Relaxed structures: Y2WMoGe2C

A uniaxial stress strained Y2WMoGe2C along [001]. Positive strain is tensile. Indices refer to the conventional cell of the ordered crystal (Cm). The atoms and the rest of the lattice relaxed, so that the only stress is the imposed one.

Y2WMoGe2C (Cm), -3% uniaxial strain along [001], relaxed in r2SCAN (VASP):
{"group": "Cm", "cell": {"a": 10.933, "b": 3.918, "c": 6.947, "beta": 122.76}, "sites": [["C", "2a", 0.0731, 0.5, 0.2959], ["Ge", "2a", 0.2132, 0.5, 0.9541], ["Ge", "2a", 0.4368, 0, 0.6386], ["Mo", "2a", 0.2806, 0.5, 0.3779], ["W", "2a", 0.3678, 0, 0.2155], ["Y", "2a", 0.0041, 0, 0.0042], ["Y", "2a", 0.145, 0, 0.5881]]}

Y2WMoGe2C (Cm), -3% uniaxial strain along [001], relaxed in PBEsol (GPAW):
{"group": "Cm", "cell": {"a": 10.882, "b": 3.866, "c": 6.885, "beta": 122.55}, "sites": [["C", "2a", 0.0736, 0.5, 0.2962], ["Ge", "2a", 0.2124, 0.5, 0.9524], ["Ge", "2a", 0.4366, 0, 0.6398], ["Mo", "2a", 0.2805, 0.5, 0.3789], ["W", "2a", 0.3682, 0, 0.2145], ["Y", "2a", 0.0054, 0, 0.0062], ["Y", "2a", 0.1438, 0, 0.5863]]}

Y2WMoGe2C (Cm), -1.5% uniaxial strain along [001], relaxed in r2SCAN (VASP):
{"group": "Cm", "cell": {"a": 11.004, "b": 3.887, "c": 7.054, "beta": 123.4}, "sites": [["C", "2a", 0.0731, 0.5, 0.296], ["Ge", "2a", 0.2129, 0.5, 0.9548], ["Ge", "2a", 0.437, 0, 0.6377], ["Mo", "2a", 0.2798, 0.5, 0.3764], ["W", "2a", 0.3686, 0, 0.217], ["Y", "2a", 0.0036, 0, 0.0045], ["Y", "2a", 0.1454, 0, 0.5877]]}

Y2WMoGe2C (Cm), -1.5% uniaxial strain along [001], relaxed in PBEsol (GPAW):
{"group": "Cm", "cell": {"a": 10.958, "b": 3.832, "c": 6.992, "beta": 123.22}, "sites": [["C", "2a", 0.0736, 0.5, 0.2963], ["Ge", "2a", 0.2119, 0.5, 0.9532], ["Ge", "2a", 0.4371, 0, 0.6389], ["Mo", "2a", 0.2796, 0.5, 0.3773], ["W", "2a", 0.3692, 0, 0.2161], ["Y", "2a", 0.0047, 0, 0.0064], ["Y", "2a", 0.1444, 0, 0.586]]}

Y2WMoGe2C (Cm), +1.5% uniaxial strain along [001], relaxed in r2SCAN (VASP):
{"group": "Cm", "cell": {"a": 11.14, "b": 3.827, "c": 7.269, "beta": 124.59}, "sites": [["C", "2a", 0.0731, 0.5, 0.2961], ["Ge", "2a", 0.2121, 0.5, 0.9561], ["Ge", "2a", 0.4377, 0, 0.6364], ["Mo", "2a", 0.2784, 0.5, 0.3737], ["W", "2a", 0.3702, 0, 0.2199], ["Y", "2a", 0.0028, 0, 0.0058], ["Y", "2a", 0.1462, 0, 0.5863]]}

Y2WMoGe2C (Cm), +1.5% uniaxial strain along [001], relaxed in PBEsol (GPAW):
{"group": "Cm", "cell": {"a": 11.104, "b": 3.766, "c": 7.205, "beta": 124.43}, "sites": [["C", "2a", 0.0736, 0.5, 0.2964], ["Ge", "2a", 0.211, 0.5, 0.9545], ["Ge", "2a", 0.4379, 0, 0.6374], ["Mo", "2a", 0.2778, 0.5, 0.3742], ["W", "2a", 0.371, 0, 0.2194], ["Y", "2a", 0.0036, 0, 0.0075], ["Y", "2a", 0.1455, 0, 0.5848]]}

Y2WMoGe2C (Cm), +3% uniaxial strain along [001], relaxed in r2SCAN (VASP):
{"group": "Cm", "cell": {"a": 11.202, "b": 3.8, "c": 7.377, "beta": 125.14}, "sites": [["C", "2a", 0.0731, 0.5, 0.2962], ["Ge", "2a", 0.2117, 0.5, 0.9565], ["Ge", "2a", 0.4381, 0, 0.6359], ["Mo", "2a", 0.2778, 0.5, 0.3724], ["W", "2a", 0.3709, 0, 0.2213], ["Y", "2a", 0.0025, 0, 0.0068], ["Y", "2a", 0.1464, 0, 0.5853]]}

Y2WMoGe2C (Cm), +3% uniaxial strain along [001], relaxed in PBEsol (GPAW):
{"group": "Cm", "cell": {"a": 11.17, "b": 3.737, "c": 7.311, "beta": 124.99}, "sites": [["C", "2a", 0.0736, 0.5, 0.2964], ["Ge", "2a", 0.2106, 0.5, 0.9549], ["Ge", "2a", 0.4383, 0, 0.6369], ["Mo", "2a", 0.2771, 0.5, 0.3728], ["W", "2a", 0.3717, 0, 0.2209], ["Y", "2a", 0.0032, 0, 0.0084], ["Y", "2a", 0.1459, 0, 0.584]]}

Y2WMoGe2C (Cm), +3% uniaxial strain along [001], other dimensions held, relaxed in r2SCAN (VASP):
{"group": "Cm", "cell": {"a": 11.179, "b": 3.856, "c": 7.377, "beta": 124.8}, "sites": [["C", "2a", 0.073, 0.5, 0.2961], ["Ge", "2a", 0.2129, 0.5, 0.9579], ["Ge", "2a", 0.4371, 0, 0.6346], ["Mo", "2a", 0.2783, 0.5, 0.3721], ["W", "2a", 0.3703, 0, 0.2215], ["Y", "2a", 0.0031, 0, 0.0068], ["Y", "2a", 0.1458, 0, 0.5852]]}

Y2WMoGe2C (Cm), +3% uniaxial strain along [001], other dimensions held, relaxed in PBEsol (GPAW):
{"group": "Cm", "cell": {"a": 11.138, "b": 3.798, "c": 7.311, "beta": 124.63}, "sites": [["C", "2a", 0.0735, 0.5, 0.2964], ["Ge", "2a", 0.2118, 0.5, 0.9564], ["Ge", "2a", 0.4374, 0, 0.6355], ["Mo", "2a", 0.2778, 0.5, 0.3727], ["W", "2a", 0.371, 0, 0.2209], ["Y", "2a", 0.0038, 0, 0.0085], ["Y", "2a", 0.1452, 0, 0.5838]]}
